Cubic Pb2ZrNbO6 from first principles

Pb2ZrNbO6 was modelled from Pb2ZrTiO6 (Fm-3m; itself made from PbTiO3 by substitution) by replacing Ti by Nb.

We optimised the atoms and lattice with plane-wave PBEsol in VASP, keeping the symmetry. For comparison we relaxed it with the machine-learned potential MACE-MPA-0.

Computing times, on virtual CPUs of a shared server
Method | k-points | One run
PBEsol (VASP) | 7×7×7 | 2.3 min on 1 CPU
MACE-MPA-0 | n/a | under 1 s on 1 CPU
One run is the wall time to compute the 10-atom cell from scratch, at fixed geometry with those k-points, plus any analysis of its bands, orbitals and charges, which differs between methods.

A machine-learned potential finds that this structure, once disturbed, distorts and gains at least 10 meV per atom. The density of states is a broadened average over interpolated bands, and can be 20% or more from the value at the Fermi level itself.

The crystal is cubic (Fm-3m). Its primitive cell in POSCAR format:
Pb2ZrNbO6
1.0
0 4.0908 4.0908
4.0908 0 4.0908
4.0908 4.0908 0
O Nb Zr Pb
6 1 1 2
Direct
0.2554 0.7446 0.2554
0.2554 0.2554 0.7446
0.7446 0.2554 0.2554
0.7446 0.2554 0.7446
0.7446 0.7446 0.2554
0.2554 0.7446 0.7446
0.5 0.5 0.5
0 0 0
0.25 0.25 0.25
0.75 0.75 0.75

Formation energy (eV/atom): PBEsol gives −2.305, MACE-MPA-0 gives −2.309
Volume per atom (Å³): PBEsol gives 13.69, MACE-MPA-0 gives 14.34
Bulk modulus (GPa): MACE-MPA-0 gives 157
Density of states at E_F (states/eV per atom): PBEsol gives 0.37

It has no band gap in PBEsol, and the states at the Fermi level are mainly Nb d and Pb p.

At 0 K, MACE-MPA-0 finds it unstable, with imaginary vibration at the zone centre (down to 133i cm⁻¹).